Relaxed structures: Mg2ZrRh

Films of Mg2ZrRh with (100) faces were cut to different thicknesses. Each has the bulk's composition, and bare surfaces. Indices refer to the conventional cell of the ordered crystal (I4/mmm). On the tetragonal axes of the simpler crystal in which Mg and Zr aren't told apart, (100) is of the type {110}. The in-plane lattice was held at the bulk's, and all atoms relaxed.

Mg2ZrRh (I4/mmm), relaxed in PBEsol:
{"group": "I4/mmm", "cell": {"a": 4.296, "c": 16.535}, "sites": [["Mg", "4c", 0, 0.5, 0], ["Mg", "4e", 0, 0, 0.144], ["Rh", "4d", 0, 0.5, 0.25], ["Zr", "4e", 0, 0, 0.3512]]}

The (100) surface of Mg2ZrRh (I4/mmm), 4.3 Å film, relaxed in r2SCAN:
16
Lattice="16.6005 0 0 0 4.3315 0 0 0 15.1489" pbc="T T F"
Mg 5.729 2.166 6.15
Mg 10.871 2.166 6.15
Mg 8.3 0 6.423
Rh 4.052 0 6.621
Rh 12.548 0 6.621
Mg 0 0 6.682
Zr 2.588 2.166 6.654
Zr 14.012 2.166 6.654
Zr 5.712 0 8.495
Zr 10.889 0 8.495
Rh 4.248 2.166 8.528
Mg 8.3 2.166 8.467
Rh 12.353 2.166 8.528
Mg 0 2.166 8.726
Mg 2.571 0 8.999
Mg 14.029 0 8.999

The (100) surface of Mg2ZrRh (I4/mmm), 4.3 Å film, relaxed in PBEsol:
16
Lattice="16.5349 -0.0002 0 0 4.2963 0 0 0 15.1489" pbc="T T F"
Mg 5.66 2.148 6.106
Mg 10.875 2.148 6.107
Mg 8.267 0 6.406
Mg 0 0 6.644
Rh 3.996 0 6.636
Rh 12.539 0 6.636
Zr 2.541 2.148 6.698
Zr 13.994 2.148 6.698
Zr 5.727 0 8.451
Zr 10.808 0 8.451
Rh 4.272 2.148 8.513
Mg 8.267 2.148 8.505
Rh 12.263 2.148 8.513
Mg 0 2.148 8.743
Mg 2.608 0 9.043
Mg 13.927 0 9.042

The (100) surface of Mg2ZrRh (I4/mmm), 6.4 Å film, relaxed in r2SCAN:
24
Lattice="16.6005 0 0 0 4.3315 0 0 0 17.2971" pbc="T T F"
Mg 5.792 2.166 6.214
Mg 10.808 2.166 6.214
Mg 0 0 6.442
Zr 2.684 2.166 6.439
Zr 13.916 2.166 6.439
Mg 8.3 0 6.475
Rh 4.121 0 6.682
Rh 12.479 0 6.682
Mg 2.321 0 8.649
Zr 5.86 0 8.649
Zr 10.74 0 8.649
Mg 14.28 0 8.649
Mg 0 2.166 8.649
Rh 4.145 2.166 8.649
Mg 8.3 2.166 8.649
Rh 12.455 2.166 8.649
Rh 4.121 0 10.615
Rh 12.479 0 10.615
Mg 8.3 0 10.822
Mg 0 0 10.855
Zr 2.684 2.166 10.858
Zr 13.916 2.166 10.858
Mg 5.792 2.166 11.083
Mg 10.808 2.166 11.083

The (100) surface of Mg2ZrRh (I4/mmm), 6.4 Å film, relaxed in PBEsol:
24
Lattice="16.5349 -0.0002 0 0 4.2963 0 0 0 17.2971" pbc="T T F"
Mg 5.767 2.148 6.228
Mg 10.768 2.148 6.228
Mg 0 0 6.4
Mg 8.267 0 6.468
Zr 2.668 2.148 6.472
Zr 13.867 2.148 6.472
Rh 4.101 0 6.72
Rh 12.434 0 6.719
Mg 2.276 0 8.649
Zr 5.878 0 8.649
Zr 10.657 0 8.648
Mg 14.259 0 8.649
Mg 0 2.148 8.649
Rh 4.141 2.148 8.649
Mg 8.267 2.148 8.649
Rh 12.394 2.148 8.648
Rh 4.101 0 10.578
Rh 12.434 0 10.578
Mg 8.267 0 10.829
Zr 2.668 2.148 10.825
Zr 13.867 2.148 10.825
Mg 0 0 10.897
Mg 5.767 2.148 11.069
Mg 10.768 2.148 11.069

The (100) surface of Mg2ZrRh (I4/mmm), 8.6 Å film, relaxed in r2SCAN:
32
Lattice="16.6005 0 0 0 4.3315 0 0 0 19.4452" pbc="T T F"
Mg 5.708 2.166 6.174
Mg 10.892 2.166 6.174
Mg 0 0 6.412
Mg 8.3 0 6.408
Zr 2.625 2.166 6.488
Zr 13.975 2.166 6.488
Rh 4.048 0 6.669
Rh 12.552 0 6.669
Zr 5.822 0 8.547
Zr 10.778 0 8.547
Mg 8.3 2.166 8.508
Mg 2.319 0 8.691
Mg 14.282 0 8.691
Mg 0 2.166 8.65
Rh 4.112 2.166 8.686
Rh 12.489 2.166 8.686
Rh 4.188 0 10.759
Mg 8.3 0 10.795
Rh 12.412 0 10.759
Mg 5.982 2.166 10.754
Mg 10.619 2.166 10.754
Mg 0 0 10.937
Zr 2.478 2.166 10.898
Zr 14.123 2.166 10.898
Rh 4.252 2.166 12.776
Rh 12.349 2.166 12.776
Zr 5.675 0 12.957
Zr 10.925 0 12.957
Mg 0 2.166 13.037
Mg 8.3 2.166 13.033
Mg 2.592 0 13.271
Mg 14.009 0 13.271

The (100) surface of Mg2ZrRh (I4/mmm), 8.6 Å film, relaxed in PBEsol:
32
Lattice="16.5349 -0.0002 0 0 4.2963 0 0 0 19.4452" pbc="T T F"
Mg 5.684 2.148 6.2
Mg 10.85 2.148 6.2
Mg 0 0 6.386
Mg 8.267 0 6.423
Zr 2.612 2.148 6.533
Zr 13.922 2.148 6.532
Rh 4.032 0 6.711
Rh 12.503 0 6.711
Mg 8.267 2.148 8.52
Zr 5.823 0 8.563
Zr 10.712 0 8.563
Mg 0 2.148 8.643
Mg 2.291 0 8.706
Mg 14.244 0 8.706
Rh 4.102 2.148 8.704
Rh 12.433 2.148 8.704
Rh 4.166 0 10.741
Rh 12.369 0 10.742
Mg 5.976 2.148 10.739
Mg 10.559 2.148 10.739
Mg 8.268 0 10.802
Mg 0 0 10.925
Zr 2.444 2.148 10.882
Zr 14.09 2.148 10.882
Rh 4.235 2.148 12.734
Rh 12.299 2.148 12.734
Zr 5.655 0 12.913
Zr 10.88 0 12.913
Mg 0 2.148 13.023
Mg 8.267 2.148 13.059
Mg 2.583 0 13.245
Mg 13.952 0 13.245

The (100) surface of Mg2ZrRh (I4/mmm), 10.7 Å film, relaxed in r2SCAN:
40
Lattice="16.6005 0 0 0 4.3315 0 0 0 21.5934" pbc="T T F"
Mg 5.762 2.166 6.151
Mg 10.839 2.166 6.151
Mg 0 0 6.393
Mg 8.3 0 6.377
Zr 2.69 2.166 6.454
Zr 13.91 2.166 6.454
Rh 4.128 0 6.65
Rh 12.473 0 6.65
Mg 8.3 2.166 8.509
Mg 2.386 0 8.644
Zr 5.859 0 8.574
Zr 10.741 0 8.574
Mg 14.214 0 8.644
Mg 0 2.166 8.582
Rh 4.186 2.166 8.661
Rh 12.415 2.166 8.661
Mg 0 0 10.797
Rh 4.222 0 10.797
Mg 8.3 0 10.797
Rh 12.379 0 10.797
Zr 2.507 2.166 10.797
Mg 5.978 2.166 10.797
Mg 10.623 2.166 10.797
Zr 14.094 2.166 10.797
Mg 2.386 0 12.949
Mg 14.214 0 12.949
Rh 4.186 2.166 12.933
Rh 12.415 2.166 12.933
Zr 5.859 0 13.019
Zr 10.741 0 13.019
Mg 0 2.166 13.011
Mg 8.3 2.166 13.085
Rh 4.128 0 14.944
Rh 12.473 0 14.944
Zr 2.69 2.166 15.139
Zr 13.91 2.166 15.139
Mg 0 0 15.2
Mg 8.3 0 15.217
Mg 5.762 2.166 15.442
Mg 10.839 2.166 15.442

The (100) surface of Mg2ZrRh (I4/mmm), 10.7 Å film, relaxed in PBEsol:
40
Lattice="16.5349 -0.0002 0 0 4.2963 0 0 0 21.5934" pbc="T T F"
Mg 5.737 2.148 6.187
Mg 10.798 2.148 6.187
Mg 0 0 6.377
Mg 8.267 0 6.406
Zr 2.671 2.148 6.505
Zr 13.864 2.148 6.505
Rh 4.106 0 6.695
Rh 12.429 0 6.695
Mg 8.267 2.148 8.533
Zr 5.853 0 8.599
Zr 10.682 0 8.599
Mg 0 2.148 8.587
Mg 2.363 0 8.672
Mg 14.172 0 8.672
Rh 4.173 2.148 8.683
Rh 12.362 2.148 8.683
Mg 0 0 10.797
Rh 4.201 0 10.797
Mg 8.267 0 10.797
Rh 12.334 0 10.797
Zr 2.484 2.148 10.797
Mg 5.959 2.148 10.797
Mg 10.576 2.148 10.797
Zr 14.051 2.148 10.797
Mg 2.363 0 12.921
Mg 14.172 0 12.921
Rh 4.173 2.148 12.91
Rh 12.362 2.148 12.91
Zr 5.853 0 12.994
Zr 10.682 0 12.994
Mg 0 2.148 13.006
Mg 8.267 2.148 13.061
Rh 4.106 0 14.898
Rh 12.429 0 14.898
Zr 2.671 2.148 15.088
Zr 13.864 2.148 15.088
Mg 0 0 15.216
Mg 8.267 0 15.187
Mg 5.737 2.148 15.406
Mg 10.798 2.148 15.406
